Relaxed structures: Ba2Zr2Ni3O8

In Ba2Zr2Ni3O8, every Ni atom was replaced by Co, Pd or Pt. Each began in the structure of Ba2Zr2Ni3O8, and the atoms and the lattice relaxed within its symmetry.

Ba2Zr2Ni3O8 (I4/mmm), spin-polarized, unstable to distortion according to a learned potential, relaxed in PBEsol (Quantum ESPRESSO):
{"group": "I4/mmm", "cell": {"a": 3.819, "c": 27.901}, "sites": [["Ba", "4e", 0, 0, 0.3038], ["Ni", "2a", 0, 0, 0], ["Ni", "4e", 0, 0, 0.0928], ["O", "4c", 0, 0.5, 0], ["O", "4d", 0, 0.5, 0.25], ["O", "8g", 0, 0.5, 0.0974], ["Zr", "4e", 0, 0, 0.4416]]}

Ba2Zr2Pt3O8 (I4/mmm), held on the lattice of Ba2Zr2Ni3O8, relaxed in PBEsol (Quantum ESPRESSO):
{"group": "I4/mmm", "cell": {"a": 3.819, "c": 27.907}, "sites": [["Ba", "4e", 0, 0, 0.3029], ["O", "4c", 0, 0.5, 0], ["O", "4d", 0, 0.5, 0.25], ["O", "8g", 0, 0.5, 0.0966], ["Pt", "2a", 0, 0, 0], ["Pt", "4e", 0, 0, 0.1133], ["Zr", "4e", 0, 0, 0.4471]]}
